Relaxed structures: Ta4Rh5

Films of Ta4Rh5 with (100) faces were cut to different thicknesses. Each has the bulk's composition, and bare surfaces. Indices refer to the conventional cell of the ordered crystal (I4/mmm). On the cubic axes of the simpler crystal in which Rh and Ta aren't told apart, (100) is of the type {110}. The in-plane lattice was held at the bulk's, and all atoms relaxed.

Ta4Rh5 (I4/mmm), relaxed in PBEsol:
{"group": "I4/mmm", "cell": {"a": 8.39, "c": 3.903}, "sites": [["Rh", "2a", 0, 0, 0], ["Rh", "8h", 0.165, 0.165, 0.5], ["Ta", "8i", 0, 0.3136, 0]]}

The (100) surface of Ta4Rh5 (I4/mmm), 4.2 Å film, relaxed in r2SCAN:
9
Lattice="3.9303 0 0 0 8.4221 0 0 0 16.1272" pbc="T T F"
Ta 0 0 6.522
Rh 0 2.456 6.723
Rh 0 5.967 6.723
Ta 1.965 1.478 8.064
Rh 1.965 4.211 8.064
Ta 1.965 6.944 8.064
Rh 0 2.456 9.404
Rh 0 5.967 9.404
Ta 0 0 9.605

The (100) surface of Ta4Rh5 (I4/mmm), 4.2 Å film, relaxed in PBEsol:
9
Lattice="3.903 0 0 0 8.3896 0 0 0 16.1272" pbc="T T F"
Ta 0 0 6.525
Rh 0 2.467 6.738
Rh 0 5.923 6.738
Ta 1.951 1.475 8.064
Rh 1.951 4.195 8.064
Ta 1.951 6.915 8.064
Rh 0 2.467 9.389
Rh 0 5.923 9.389
Ta 0 0 9.602

The (100) surface of Ta4Rh5 (I4/mmm), 8.4 Å film, relaxed in r2SCAN:
18
Lattice="3.9303 0 0 0 8.4221 0 0 0 20.3221" pbc="T T F"
Ta 0 0 6.55
Rh 0 2.475 6.734
Rh 0 5.947 6.734
Rh 1.965 4.211 7.979
Ta 1.965 1.491 8.082
Ta 1.965 6.931 8.082
Rh 0 2.774 9.414
Rh 0 5.648 9.414
Ta 0 0 9.793
Ta 1.965 4.211 10.529
Rh 1.965 1.437 10.908
Rh 1.965 6.985 10.908
Ta 0 2.72 12.24
Ta 0 5.702 12.24
Rh 0 0 12.343
Rh 1.965 1.736 13.588
Rh 1.965 6.686 13.588
Ta 1.965 4.211 13.772

The (100) surface of Ta4Rh5 (I4/mmm), 8.4 Å film, relaxed in PBEsol:
18
Lattice="3.903 0 0 0 8.3896 0 0 0 20.3221" pbc="T T F"
Ta 0 0 6.566
Rh 0 2.496 6.766
Rh 0 5.893 6.766
Rh 1.951 4.195 7.988
Ta 1.951 1.491 8.086
Ta 1.951 6.899 8.086
Rh 0 2.775 9.427
Rh 0 5.615 9.427
Ta 0 0 9.77
Ta 1.951 4.195 10.552
Rh 1.951 1.42 10.895
Rh 1.951 6.97 10.895
Ta 0 2.704 12.236
Ta 0 5.686 12.236
Rh 0 0 12.334
Rh 1.951 1.699 13.556
Rh 1.951 6.691 13.556
Ta 1.951 4.195 13.756

The (100) surface of Ta4Rh5 (I4/mmm), 12.6 Å film, relaxed in r2SCAN:
27
Lattice="3.9303 0 0 0 8.4221 0 0 0 24.5169" pbc="T T F"
Ta 0 0 6.517
Rh 0 2.509 6.743
Rh 0 5.913 6.743
Ta 1.965 1.504 8.041
Rh 1.965 4.211 8.025
Ta 1.965 6.918 8.041
Rh 0 2.797 9.462
Rh 0 5.625 9.462
Ta 0 0 9.655
Ta 1.965 4.211 10.596
Rh 1.965 1.421 10.892
Rh 1.965 7.001 10.892
Rh 0 0 12.258
Ta 0 2.653 12.258
Ta 0 5.769 12.258
Rh 1.965 1.421 13.625
Rh 1.965 7.001 13.625
Ta 1.965 4.211 13.921
Ta 0 0 14.862
Rh 0 2.797 15.055
Rh 0 5.625 15.055
Ta 1.965 1.504 16.476
Rh 1.965 4.211 16.492
Ta 1.965 6.918 16.476
Rh 0 2.509 17.773
Rh 0 5.913 17.773
Ta 0 0 18

The (100) surface of Ta4Rh5 (I4/mmm), 12.6 Å film, relaxed in PBEsol:
27
Lattice="3.903 0 0 0 8.3896 0 0 0 24.5169" pbc="T T F"
Ta 0 0 6.544
Rh 0 2.528 6.778
Rh 0 5.862 6.778
Rh 1.951 4.195 8.034
Ta 1.951 1.501 8.058
Ta 1.951 6.888 8.058
Rh 0 2.79 9.472
Rh 0 5.6 9.472
Ta 0 0 9.656
Ta 1.951 4.195 10.613
Rh 1.951 1.41 10.898
Rh 1.951 6.98 10.898
Rh 0 0 12.258
Ta 0 2.645 12.258
Ta 0 5.745 12.258
Rh 1.951 1.41 13.619
Rh 1.951 6.98 13.619
Ta 1.951 4.195 13.904
Ta 0 0 14.861
Rh 0 2.79 15.045
Rh 0 5.6 15.045
Ta 1.951 1.501 16.459
Rh 1.951 4.195 16.483
Ta 1.951 6.888 16.459
Rh 0 2.528 17.739
Rh 0 5.862 17.739
Ta 0 0 17.973

The (100) surface of Ta4Rh5 (I4/mmm), 16.8 Å film, relaxed in r2SCAN:
36
Lattice="3.9303 0 0 0 8.4221 0 0 0 28.7117" pbc="T T F"
Ta 0 0 6.498
Rh 0 2.502 6.725
Rh 0 5.92 6.725
Ta 1.965 1.499 8.029
Rh 1.965 4.211 7.991
Ta 1.965 6.923 8.029
Rh 0 2.789 9.446
Rh 0 5.634 9.446
Ta 0 0 9.658
Ta 1.965 4.211 10.554
Rh 1.965 1.417 10.897
Rh 1.965 7.005 10.897
Ta 0 2.65 12.225
Ta 0 5.772 12.225
Rh 0 0 12.277
Rh 1.965 1.403 13.655
Rh 1.965 7.019 13.655
Ta 1.965 4.211 13.81
Ta 0 0 14.902
Rh 0 2.808 15.057
Rh 0 5.614 15.057
Rh 1.965 4.211 16.435
Ta 1.965 1.561 16.487
Ta 1.965 6.861 16.487
Rh 0 2.794 17.814
Rh 0 5.628 17.814
Ta 0 0 18.158
Ta 1.965 4.211 19.053
Rh 1.965 1.423 19.266
Rh 1.965 7 19.266
Rh 0 0 20.72
Ta 0 2.712 20.683
Ta 0 5.71 20.683
Rh 1.965 1.709 21.986
Rh 1.965 6.713 21.986
Ta 1.965 4.211 22.214

The (100) surface of Ta4Rh5 (I4/mmm), 16.8 Å film, relaxed in PBEsol:
36
Lattice="3.903 0 0 0 8.3896 0 0 0 28.7117" pbc="T T F"
Ta 0 0 6.535
Rh 0 2.52 6.768
Rh 0 5.869 6.768
Rh 1.951 4.195 8.01
Ta 1.951 1.496 8.053
Ta 1.951 6.893 8.053
Rh 0 2.783 9.46
Rh 0 5.607 9.46
Ta 0 0 9.665
Ta 1.951 4.195 10.582
Rh 1.951 1.405 10.908
Rh 1.951 6.985 10.908
Ta 0 2.644 12.235
Ta 0 5.745 12.235
Rh 0 0 12.28
Rh 1.951 1.396 13.649
Rh 1.951 6.994 13.649
Ta 1.951 4.195 13.813
Ta 0 0 14.899
Rh 0 2.799 15.062
Rh 0 5.591 15.062
Rh 1.951 4.195 16.432
Ta 1.951 1.55 16.477
Ta 1.951 6.839 16.477
Rh 0 2.79 17.804
Rh 0 5.6 17.804
Ta 0 0 18.13
Ta 1.951 4.195 19.047
Rh 1.951 1.412 19.252
Rh 1.951 6.978 19.252
Rh 0 0 20.701
Ta 0 2.698 20.658
Ta 0 5.691 20.658
Rh 1.951 1.674 21.944
Rh 1.951 6.715 21.944
Ta 1.951 4.195 22.177
